Relaxed structures: NbWS4

In NbWS4, every S atom was replaced by O or Se. Each began in the structure of NbWS4, and the atoms and the lattice relaxed within its symmetry.

NbWO4 (P-6m2), relaxed in PBE+D3(BJ) (VASP):
{"group": "P-6m2", "cell": {"a": 2.895, "c": 9.817}, "sites": [["Nb", "1b", 0, 0, 0.5], ["O", "2g", 0, 0, 0.1238], ["O", "2i", "2/3", "1/3", 0.3781], ["W", "1e", "2/3", "1/3", 0]]}

NbWSe4 (P-6m2), held on the lattice of NbWS4, relaxed in PBE+D3(BJ) (VASP):
{"group": "P-6m2", "cell": {"a": 3.226, "c": 11.998}, "sites": [["Nb", "1b", 0, 0, 0.5], ["Se", "2g", 0, 0, 0.1405], ["Se", "2i", "2/3", "1/3", 0.3561], ["W", "1e", "2/3", "1/3", 0]]}
